Relaxed structures: Ti2SiGe

In Ti2SiGe, every Ti atom was replaced by Zr or Ta. Each began in the structure of Ti2SiGe, and the atoms and the lattice relaxed within its symmetry.

Zr2SiGe (Pmmm), held on the lattice of Ti2SiGe, relaxed in PBEsol:
{"group": "Pmmm", "cell": {"a": 3.628, "b": 3.768, "c": 4.345}, "sites": [["Ge", "1f", 0.5, 0.5, 0], ["Si", "1g", 0, 0.5, 0.5], ["Zr", "1a", 0, 0, 0], ["Zr", "1d", 0.5, 0, 0.5]]}
